Relaxed structures: Ti

Films of Ti with (0001) faces were cut to different thicknesses. Each has the bulk's composition, and bare surfaces. The in-plane lattice was held at the bulk's, and all atoms relaxed.

Ti (P63/mmc), relaxed in LDA (VASP):
{"group": "P6_3/mmc", "cell": {"a": 2.861, "c": 4.527}, "sites": [["Ti", "2c", "1/3", "2/3", 0.25]]}

The (0001) surface of Ti (P63/mmc), 6.8 Å film, relaxed in LDA (VASP):
3
Lattice="2.8609 0 0 -1.4304 2.4776 0 0 0 17.5235" pbc="T T F"
Ti 0 1.652 6.587
Ti 1.43 0.826 8.762
Ti 0 1.652 10.936

The (0001) surface of Ti (P63/mmc), 11.3 Å film, relaxed in LDA (VASP):
5
Lattice="2.8609 0 0 -1.4304 2.4776 0 0 0 22.0471" pbc="T T F"
Ti 0 1.652 6.597
Ti 1.43 0.826 8.704
Ti 0 1.652 11.024
Ti 1.43 0.826 13.343
Ti 0 1.652 15.45

The (0001) surface of Ti (P63/mmc), 15.8 Å film, relaxed in LDA (VASP):
7
Lattice="2.8609 0 0 -1.4304 2.4776 0 0 0 26.5706" pbc="T T F"
Ti 0 1.652 6.589
Ti 1.43 0.826 8.704
Ti 0 1.652 11.029
Ti 1.43 0.826 13.285
Ti 0 1.652 15.542
Ti 1.43 0.826 17.867
Ti 0 1.652 19.981

The (0001) surface of Ti (P63/mmc), 20.4 Å film, relaxed in LDA (VASP):
9
Lattice="2.8609 0 0 -1.4304 2.4776 0 0 0 31.0941" pbc="T T F"
Ti 0 1.652 6.584
Ti 1.43 0.826 8.698
Ti 0 1.652 11.021
Ti 1.43 0.826 13.28
Ti 0 1.652 15.547
Ti 1.43 0.826 17.814
Ti 0 1.652 20.073
Ti 1.43 0.826 22.396
Ti 0 1.652 24.51
